Relaxed structures: Ag5Sn

Films of Ag5Sn with (010) faces were cut to different thicknesses. Each has the bulk's composition, and bare surfaces. The in-plane lattice was held at the bulk's, and all atoms relaxed.

Ag5Sn (Cmmm), relaxed in vdW-DF2 (VASP) (doubtful: it relaxed to a cell whose proportions differ from the given one's by over 8%):
{"group": "Cmmm", "cell": {"a": 4.419, "b": 13.348, "c": 4.383}, "sites": [["Ag", "2a", 0, 0, 0], ["Ag", "4i", 0, 0.328, 0], ["Ag", "4j", 0, 0.1713, 0.5], ["Sn", "2c", 0, 0.5, 0.5]]}

The (010) surface of Ag5Sn (Cmmm), 6.0 Å film, relaxed in r2SCAN (VASP):
6
Lattice="4.2705 0 0 0 4.2723 0 0 0 17.1158" pbc="T T F"
Ag 0 0 6.591
Ag 2.135 2.136 6.592
Sn 2.135 0 8.558
Ag 0 2.136 8.558
Ag 0 0 10.525
Ag 2.135 2.136 10.523

The (010) surface of Ag5Sn (Cmmm), 6.0 Å film, relaxed in PBEsol (VASP):
6
Lattice="4.2082 0 0 0 4.2137 0 0 0 17.1158" pbc="T T F"
Ag 0 0 6.603
Ag 2.104 2.107 6.603
Sn 2.104 0 8.558
Ag 0 2.107 8.558
Ag 0 0 10.513
Ag 2.104 2.107 10.513

The (010) surface of Ag5Sn (Cmmm), 6.0 Å film, relaxed in vdW-DF2 (VASP):
6
Lattice="4.3839 0 0 0 4.4206 0 0 0 17.1158" pbc="T T F"
Ag 0 0 6.31
Ag 2.192 2.21 6.312
Sn 2.192 0 8.558
Ag 0 2.21 8.558
Ag 0 0 10.806
Ag 2.192 2.21 10.803

The (010) surface of Ag5Sn (Cmmm), 12.1 Å film, relaxed in r2SCAN (VASP):
12
Lattice="4.2705 0 0 0 4.2723 0 0 0 23.156" pbc="T T F"
Ag 0 0 6.552
Ag 2.135 2.136 6.559
Sn 2.135 0 8.509
Ag 0 2.136 8.569
Ag 0 0 10.617
Ag 2.135 2.136 10.58
Ag 0 2.136 12.539
Ag 2.135 0 12.576
Ag 0 0 14.587
Sn 2.135 2.136 14.647
Ag 2.135 0 16.597
Ag 0 2.136 16.604

The (010) surface of Ag5Sn (Cmmm), 12.1 Å film, relaxed in PBEsol (VASP):
12
Lattice="4.2082 0 0 0 4.2137 0 0 0 23.156" pbc="T T F"
Ag 0 0 6.596
Ag 2.104 2.107 6.607
Sn 2.104 0 8.554
Ag 0 2.107 8.597
Ag 0 0 10.625
Ag 2.104 2.107 10.587
Ag 0 2.107 12.531
Ag 2.104 0 12.569
Ag 0 0 14.559
Sn 2.104 2.107 14.602
Ag 2.104 0 16.549
Ag 0 2.107 16.56

The (010) surface of Ag5Sn (Cmmm), 12.1 Å film, relaxed in vdW-DF2 (VASP):
12
Lattice="4.3839 0 0 0 4.4206 0 0 0 23.156" pbc="T T F"
Ag 0 0 6.009
Ag 2.192 2.21 6.023
Sn 2.192 0 8.193
Ag 0 2.21 8.323
Ag 0 0 10.549
Ag 2.192 2.21 10.524
Ag 2.192 0 12.632
Ag 0 2.21 12.607
Ag 0 0 14.833
Sn 2.192 2.21 14.963
Ag 2.192 0 17.133
Ag 0 2.21 17.147

The (010) surface of Ag5Sn (Cmmm), 18.1 Å film, relaxed in r2SCAN (VASP):
18
Lattice="4.2705 0 0 0 4.2723 0 0 0 29.1961" pbc="T T F"
Ag 0 0 6.537
Ag 2.135 2.136 6.533
Sn 2.135 0 8.499
Ag 0 2.136 8.541
Ag 0 0 10.593
Ag 2.135 2.136 10.574
Ag 0 2.136 12.517
Ag 2.135 0 12.565
Ag 0 0 14.598
Sn 2.135 2.136 14.598
Ag 2.135 0 16.632
Ag 0 2.136 16.679
Ag 0 0 18.603
Ag 2.135 2.136 18.622
Sn 2.135 0 20.697
Ag 0 2.136 20.655
Ag 0 0 22.659
Ag 2.135 2.136 22.663

The (010) surface of Ag5Sn (Cmmm), 18.1 Å film, relaxed in PBEsol (VASP):
18
Lattice="4.2082 0 0 0 4.2137 0 0 0 29.1961" pbc="T T F"
Ag 0 0 6.602
Ag 2.104 2.107 6.602
Sn 2.104 0 8.562
Ag 0 2.107 8.594
Ag 0 0 10.626
Ag 2.104 2.107 10.607
Ag 0 2.107 12.538
Ag 2.104 0 12.585
Ag 0 0 14.598
Sn 2.104 2.107 14.598
Ag 2.104 0 16.611
Ag 0 2.107 16.658
Ag 0 0 18.57
Ag 2.104 2.107 18.589
Sn 2.104 0 20.634
Ag 0 2.107 20.602
Ag 0 0 22.594
Ag 2.104 2.107 22.594
